Relaxed structures: MgZn2O3

A uniaxial stress strained MgZn2O3 along [010]. Positive strain is tensile. Indices refer to the conventional cell of the ordered crystal (Imm2). On the cubic axes of the simpler crystal in which Mg and Zn aren't told apart, [010] is of the type <110>. The atoms and the rest of the lattice relaxed, so that the only stress is the imposed one.

MgZn2O3 (Imm2), -2% uniaxial strain along [010], relaxed in PBE (VASP):
{"group": "Imm2", "cell": {"a": 3.268, "b": 9.603, "c": 4.674}, "sites": [["Mg", "2a", 0, 0, 0.9954], ["O", "2b", 0, 0.5, 0.257], ["O", "4d", 0, 0.1649, 0.2497], ["Zn", "4d", 0, 0.3339, 0.9991]]}

MgZn2O3 (Imm2), -1% uniaxial strain along [010], relaxed in PBE (VASP):
{"group": "Imm2", "cell": {"a": 3.273, "b": 9.701, "c": 4.637}, "sites": [["Mg", "2a", 0, 0, 0.0039], ["O", "2b", 0, 0.5, 0.744], ["O", "4d", 0, 0.1649, 0.7511], ["Zn", "4d", 0, 0.3337, 0.9999]]}

MgZn2O3 (Imm2), +1% uniaxial strain along [010], relaxed in PBE (VASP):
{"group": "Imm2", "cell": {"a": 3.283, "b": 9.897, "c": 4.559}, "sites": [["Mg", "2a", 0, 0, 0.0026], ["O", "2b", 0, 0.5, 0.7459], ["O", "4d", 0, 0.165, 0.7528], ["Zn", "4d", 0, 0.3334, 0.9979]]}

MgZn2O3 (Imm2), +2% uniaxial strain along [010], relaxed in PBE (VASP):
{"group": "Imm2", "cell": {"a": 3.289, "b": 9.995, "c": 4.517}, "sites": [["Mg", "2a", 0, 0, 0.9981], ["O", "2b", 0, 0.5, 0.2531], ["O", "4d", 0, 0.165, 0.2463], ["Zn", "4d", 0, 0.3333, 0.0031]]}

MgZn2O3 (Imm2), +2% uniaxial strain along [010], other dimensions held, relaxed in PBE (VASP):
{"group": "Imm2", "cell": {"a": 3.278, "b": 9.995, "c": 4.599}, "sites": [["Mg", "2a", 0, 0, 0.9984], ["O", "2b", 0, 0.5, 0.2527], ["O", "4d", 0, 0.165, 0.2462], ["Zn", "4d", 0, 0.3334, 0.0033]]}
